Relaxed structures: Cd2Hg3Te5

One point defect at a time was put into Cd2Hg3Te5: Cd vacancy; Cd-on-Hg antisite (site 2 of 2). The perfect cell has 30 atoms. Its lattice was held, and the atoms relaxed.

Cd2Hg3Te5 (Cm), relaxed in r2SCAN (our DFT code):
{"group": "Cm", "cell": {"a": 8.035, "b": 23.227, "c": 4.654, "beta": 125.39}, "sites": [["Cd", "4b", 0.0004, 0.0999, 0.0002], ["Hg", "2a", 0.4998, 0, 0.0002], ["Hg", "4b", 0.0006, 0.3, 0.0008], ["Te", "2a", 0.2505, 0.5, 0.7506], ["Te", "4b", 0.2485, 0.1, 0.7482], ["Te", "4b", 0.2504, 0.3002, 0.7504]]}

Cd2Hg3Te5 (Cm), relaxed in PBEsol (our DFT code):
{"group": "Cm", "cell": {"a": 7.956, "b": 22.999, "c": 4.611, "beta": 125.42}, "sites": [["Cd", "4b", 0.0003, 0.0999, 0.0001], ["Hg", "2a", 0.4998, 0, 0.0002], ["Hg", "4b", 0.0008, 0.3001, 0.001], ["Te", "2a", 0.2502, 0.5, 0.7504], ["Te", "4b", 0.2483, 0.1, 0.7481], ["Te", "4b", 0.2506, 0.3001, 0.7505]]}

Cd2Hg3Te5 (Cm), relaxed in r2SCAN+rVV10 (our DFT code):
{"group": "Cm", "cell": {"a": 7.98, "b": 23.073, "c": 4.623, "beta": 125.41}, "sites": [["Cd", "4b", 0.0004, 0.0999, 0.0002], ["Hg", "2a", 0.4997, 0, 0.0003], ["Hg", "4b", 0.0006, 0.3, 0.0008], ["Te", "2a", 0.2504, 0.5, 0.7506], ["Te", "4b", 0.2486, 0.1, 0.7483], ["Te", "4b", 0.2504, 0.3001, 0.7504]]}

Cd2Hg3Te5 (Cm), relaxed in rev-vdW-DF2 (CP2K):
{"group": "Cm", "cell": {"a": 8.126, "b": 23.487, "c": 4.708, "beta": 125.41}, "sites": [["Cd", "4b", 0.0003, 0.0998, 0.0001], ["Hg", "2a", 0.4997, 0, 0.0003], ["Hg", "4b", 0.0007, 0.3003, 0.0009], ["Te", "2a", 0.2516, 0.5, 0.7518], ["Te", "4b", 0.2466, 0.1, 0.7463], ["Te", "4b", 0.2517, 0.3004, 0.7516]]}

A neutral Cd vacancy in Cd2Hg3Te5 (Cm), 30-atom cell, relaxed in r2SCAN (our DFT code):
29
Lattice="-4.6538 0 -6.5503 -9.3076 0 6.5503 -2.3269 11.6136 -3.2752" pbc="T T T"
Te -6.976 11.588 -8.183
Hg -9.292 11.473 -6.479
Te -9.332 4.651 -4.92
Te -4.654 4.661 -4.924
Te -4.656 9.292 -4.943
Te -9.483 9.285 -4.745
Hg -7.017 4.695 -3.251
Cd -7.031 9.293 -3.326
Hg -11.626 4.746 -3.113
Te -11.623 7.211 -1.798
Te -11.626 11.386 -1.815
Te -11.622 2.293 -1.657
Te -6.988 2.31 -1.65
Te -2.325 2.312 -1.652
Te -6.993 6.995 -1.596
Te -2.322 6.994 -1.631
Te -6.994 11.59 -1.608
Hg -13.839 6.952 -0.085
Cd -13.951 2.309 -0.001
Cd -4.668 2.288 0.012
Hg -9.465 7.074 0.02
Hg -9.468 11.48 -0.008
Cd -9.298 2.24 0.076
Hg -4.63 7.091 0.082
Te -9.276 4.659 1.618
Te -9.139 9.289 1.746
Hg -11.5 0.014 3.179
Cd -11.581 9.296 3.177
Hg -11.604 4.67 3.264

A neutral Cd vacancy in Cd2Hg3Te5 (Cm), 30-atom cell, relaxed in PBEsol (our DFT code):
29
Lattice="-4.6109 0 -6.4831 -9.2219 0 6.4831 -2.3055 11.4994 -3.2415" pbc="T T T"
Te -6.917 11.469 -8.091
Hg -9.211 11.363 -6.399
Te -9.243 4.606 -4.868
Te -4.604 4.621 -4.882
Te -4.616 9.201 -4.884
Te -9.439 9.195 -4.664
Cd -6.982 9.202 -3.296
Hg -6.937 4.642 -3.226
Hg -11.53 4.718 -3.103
Te -11.511 7.18 -1.803
Te -11.511 11.225 -1.812
Te -11.514 2.28 -1.645
Te -6.926 2.288 -1.626
Te -2.298 2.281 -1.641
Te -6.928 6.927 -1.58
Te -2.305 6.932 -1.608
Te -6.929 11.474 -1.586
Hg -13.709 6.899 -0.093
Cd -13.819 2.28 0.001
Cd -4.617 2.264 0.01
Hg -9.368 7.008 0.011
Hg -9.371 11.378 -0.002
Cd -9.22 2.195 0.083
Hg -4.595 7.023 0.089
Te -9.197 4.611 1.593
Te -9.027 9.198 1.747
Hg -11.395 0.001 3.139
Cd -11.465 9.204 3.141
Hg -11.499 4.626 3.238

A neutral Cd vacancy in Cd2Hg3Te5 (Cm), 30-atom cell, relaxed in r2SCAN+rVV10 (our DFT code):
29
Lattice="-4.6234 0 -6.5038 -9.2468 0 6.5038 -2.3117 11.5363 -3.2519" pbc="T T T"
Te -6.935 11.506 -8.116
Hg -9.236 11.386 -6.423
Te -9.275 4.619 -4.888
Te -4.619 4.636 -4.894
Te -4.626 9.23 -4.905
Te -9.462 9.222 -4.679
Cd -6.995 9.23 -3.305
Hg -6.97 4.67 -3.238
Hg -11.556 4.73 -3.085
Te -11.542 7.206 -1.813
Te -11.544 11.269 -1.827
Te -11.546 2.277 -1.653
Te -6.944 2.297 -1.644
Te -2.305 2.292 -1.647
Te -6.95 6.95 -1.579
Te -2.31 6.953 -1.611
Te -6.95 11.511 -1.591
Hg -13.735 6.911 -0.095
Cd -13.857 2.29 0.001
Cd -4.635 2.268 0.006
Hg -9.416 7.041 0.023
Hg -9.417 11.388 -0.002
Cd -9.24 2.211 0.077
Hg -4.604 7.052 0.091
Te -9.213 4.627 1.598
Te -9.038 9.226 1.764
Hg -11.414 0.01 3.146
Cd -11.494 9.233 3.149
Hg -11.523 4.644 3.242

A neutral Cd vacancy in Cd2Hg3Te5 (Cm), 30-atom cell, relaxed in rev-vdW-DF2 (CP2K):
29
Lattice="-4.7082 0 -6.6231 -9.4163 0 6.6231 -2.3541 11.7435 -3.3115" pbc="T T T"
Te -7.065 11.707 -8.277
Hg -9.404 11.599 -6.528
Te -9.439 4.69 -4.98
Te -4.699 4.708 -4.991
Te -4.711 9.394 -4.992
Te -9.643 9.389 -4.735
Cd -7.12 9.398 -3.374
Hg -7.085 4.743 -3.293
Hg -11.773 4.82 -3.164
Te -11.756 7.36 -1.867
Te -11.754 11.459 -1.878
Te -11.76 2.325 -1.671
Te -2.347 2.328 -1.667
Te -7.072 2.337 -1.648
Te -7.074 7.086 -1.615
Te -2.357 7.092 -1.647
Te -7.073 11.71 -1.623
Hg -13.992 7.037 -0.102
Cd -14.112 2.324 0.001
Cd -4.713 2.298 0.012
Hg -9.582 7.176 0.012
Hg -9.582 11.606 0
Cd -9.42 2.246 0.087
Hg -4.694 7.179 0.102
Te -9.387 4.708 1.618
Te -9.201 9.395 1.812
Hg -11.63 0.004 3.197
Cd -11.706 9.399 3.195
Hg -11.734 4.727 3.312

A neutral Cd-on-Hg antisite (site 2 of 2) in Cd2Hg3Te5 (Cm), 30-atom cell, relaxed in r2SCAN (our DFT code):
30
Lattice="-4.6538 0 -6.5503 -9.3076 0 6.5503 -2.3269 11.6136 -3.2752" pbc="T T T"
Cd -4.658 2.32 -6.552
Te -4.648 0 -4.913
Te -9.308 4.642 -4.915
Te -4.654 4.643 -4.917
Te -9.307 9.289 -4.902
Te -4.655 9.297 -4.907
Hg -6.98 0 -3.272
Cd -2.326 0 -3.275
Hg -11.634 4.644 -3.279
Hg -6.98 4.645 -3.28
Cd -11.634 9.295 -3.278
Cd -6.979 9.292 -3.277
Cd -2.332 9.293 -3.277
Te -11.636 2.324 -1.626
Te -6.98 2.324 -1.627
Te -2.328 2.316 -1.631
Te -11.634 6.972 -1.642
Te -6.981 6.972 -1.64
Te -2.327 6.97 -1.642
Cd -9.307 2.318 -0.003
Cd -4.652 2.322 -0.002
Hg -13.96 6.969 -0.006
Hg -9.307 6.969 -0.004
Hg -4.653 6.968 -0.005
Te -9.313 0 1.638
Te -4.653 0 1.636
Te -9.307 4.641 1.634
Te -9.309 9.29 1.649
Hg -6.979 0 3.278
Hg -11.633 4.644 3.27

A neutral Cd-on-Hg antisite (site 2 of 2) in Cd2Hg3Te5 (Cm), 30-atom cell, relaxed in PBEsol (our DFT code):
30
Lattice="-4.6109 0 -6.4831 -9.2219 0 6.4831 -2.3055 11.4994 -3.2415" pbc="T T T"
Cd -4.614 2.297 -6.484
Te -4.606 0 -4.86
Te -9.223 4.597 -4.866
Te -4.611 4.599 -4.868
Te -9.222 9.198 -4.851
Te -4.612 9.206 -4.855
Hg -6.915 0 -3.237
Cd -2.305 0 -3.241
Hg -11.527 4.597 -3.247
Hg -6.916 4.598 -3.248
Cd -11.527 9.204 -3.243
Cd -6.915 9.202 -3.243
Cd -2.309 9.203 -3.243
Te -11.529 2.301 -1.609
Te -6.917 2.302 -1.609
Te -2.306 2.294 -1.613
Te -11.527 6.902 -1.626
Te -6.917 6.903 -1.625
Te -2.306 6.901 -1.626
Cd -9.222 2.296 -0.002
Cd -4.609 2.297 -0.002
Hg -13.832 6.903 -0.007
Hg -9.221 6.902 -0.005
Hg -4.61 6.901 -0.007
Te -9.227 0 1.623
Te -4.611 0 1.622
Te -9.221 4.597 1.616
Te -9.223 9.199 1.633
Hg -6.916 0 3.245
Hg -11.526 4.596 3.234

A neutral Cd-on-Hg antisite (site 2 of 2) in Cd2Hg3Te5 (Cm), 30-atom cell, relaxed in r2SCAN+rVV10 (our DFT code):
30
Lattice="-4.6234 0 -6.5038 -9.2468 0 6.5038 -2.3117 11.5363 -3.2519" pbc="T T T"
Cd -4.628 2.305 -6.506
Te -4.619 0 -4.877
Te -9.247 4.611 -4.88
Te -4.624 4.612 -4.881
Te -9.246 9.227 -4.868
Te -4.625 9.234 -4.873
Cd -2.311 0 -3.252
Hg -11.558 4.615 -3.255
Hg -6.934 4.616 -3.256
Cd -11.558 9.234 -3.255
Cd -6.933 9.23 -3.254
Cd -2.317 9.231 -3.254
Hg -6.935 0 -3.248
Te -11.56 2.309 -1.615
Te -6.935 2.31 -1.616
Te -2.313 2.303 -1.621
Te -11.558 6.926 -1.63
Te -6.936 6.925 -1.628
Te -2.312 6.924 -1.629
Cd -9.246 2.303 -0.003
Cd -4.621 2.307 -0.002
Hg -13.869 6.921 -0.006
Hg -9.247 6.922 -0.003
Hg -4.623 6.921 -0.004
Te -9.251 0 1.627
Te -4.623 0 1.625
Te -9.246 4.61 1.622
Te -9.249 9.227 1.637
Hg -11.557 4.615 3.246
Hg -6.932 0 3.256

A neutral Cd-on-Hg antisite (site 2 of 2) in Cd2Hg3Te5 (Cm), 30-atom cell, relaxed in rev-vdW-DF2 (CP2K):
30
Lattice="-4.7082 0 -6.6231 -9.4163 0 6.6231 -2.3541 11.7435 -3.3115" pbc="T T T"
Cd -4.711 2.345 -6.624
Te -4.693 0 -4.97
Te -9.415 4.688 -4.979
Te -4.709 4.693 -4.983
Te -4.709 9.416 -4.951
Te -9.416 9.396 -4.941
Hg -7.056 0 -3.308
Hg -11.77 4.688 -3.321
Hg -7.06 4.688 -3.316
Cd -11.771 9.401 -3.313
Cd -7.059 9.4 -3.311
Cd -2.357 9.398 -3.312
Te -11.771 7.055 -1.67
Te -7.061 7.056 -1.668
Te -2.355 7.05 -1.671
Te -11.772 2.349 -1.633
Te -7.062 2.348 -1.63
Te -2.355 2.328 -1.639
Cd -9.417 2.342 -0.001
Cd -4.705 2.344 0
Hg -14.125 7.067 -0.005
Hg -9.416 7.056 -0.009
Hg -4.706 7.055 -0.005
Te -9.417 4.689 1.642
Te -9.432 0 1.653
Te -4.708 0 1.652
Te -9.418 9.395 1.679
Cd -11.77 0 3.31
Hg -7.068 0 3.314
Hg -11.771 4.677 3.306
